Crystal record: Ta5VCN5 (P3m1)

The starting structure is that of TaN (P-6m2), with 1/6 of the Ta replaced by V and 1/6 of the N replaced by C in one ordered arrangement.

The DFT code relaxed the cell in r2SCAN, with the DFT code's soft PAW datasets, plane waves to 500 eV, Gaussian smearing of 0.1 eV. A copy was also relaxed with the hybrid HSE06.

Computing times, on virtual CPUs of a shared AMD EPYC server
Method | k-points | One run
r2SCAN | 12×12×2 | 62 s on 1 CPU
r2SCAN+SOC | 12×12×2 | 2.1 min on 6 CPUs
HSE06 | 11×11×2 | 75 s on 4 CPUs
PBEsol+DMFT (w2dynamics) | 16×16×2 | not given
One run is the wall time to compute the 12-atom cell from scratch, at fixed geometry with those k-points, plus any analysis of its bands, orbitals and charges, which differs between methods. DMFT's k-points and times are for primitive cells, which can have fewer atoms, and one run covers its bands and all the iterations of its loop.

The formation energy's elemental references include diamond-cubic C. The resistivity is only the part that phonons cause in a perfect, ordered crystal, by the Boltzmann equation with harmonic phonons and no thermal expansion. In tests, half of 74 compounds measured 1.1 to 2 times r2SCAN's value, or 1.2 to 2.1 times PBEsol's, in part from their defects. A quarter measured more, carbides often several times as much, and a few about a third less than was computed. Spin-orbit coupling is left out, and can matter with Ta: in tests with Ta, W, Re, Ir and Pt, leaving it out put the resistivity 4 to 36% low. The mean over directions is the inverse of the mean conductivity, and is near a polycrystal's value. HSE06 tends to make a metal's bands too wide and its moments too large, so a GGA is often nearer to measurement.

data_Ta5VCN5
_symmetry_space_group_name_H-M 'P3m1'
_symmetry_Int_Tables_number 156
_cell_length_a 2.93
_cell_length_b 2.93
_cell_length_c 17.019
_cell_angle_alpha 90
_cell_angle_beta 90
_cell_angle_gamma 120
loop_
_atom_site_label
_atom_site_fract_x
_atom_site_fract_y
_atom_site_fract_z
C1 0 0 0.5015
N1 0 0 0.9936
N2 0 0 0.1621
N3 0 0 0.3301
N4 0 0 0.6727
N5 0 0 0.8401
V1 0.3333 0.6667 0.9166
Ta1 0.3333 0.6667 0.0773
Ta2 0.3333 0.6667 0.2471
Ta3 0.3333 0.6667 0.4178
Ta4 0.3333 0.6667 0.5851
Ta5 0.3333 0.6667 0.756

Property | Method and value
Formation energy (eV/atom) | r2SCAN gives −1.144, HSE06 gives −1.092
Volume per atom (Å³) | r2SCAN gives 10.54, HSE06 gives 10.43
Resistivity from phonons at 300 K (mean over directions), in μΩ cm | r2SCAN gives 25.9

It has no band gap in r2SCAN, and the states at the Fermi level are mainly Ta d. It has none in HSE06 either. Dynamical mean-field theory (PBEsol+DMFT in w2dynamics; U = 5.8 eV and J = 0.64 eV on V d; a static U of 6 eV on N p) describes the paramagnet at 600 K. Such results depend on U and J, and some true Mott insulators stay metals. The paramagnet is a Fermi liquid. It has a mass enhancement of 1.0 and no large unscreened d moment.

At 0 K, r2SCAN finds no imaginary vibration in a supercell of 600 atoms, though the machine-learned potential SevenNet-0 finds it unstable, with imaginary vibration in a supercell of 48 atoms (down to 63i cm⁻¹).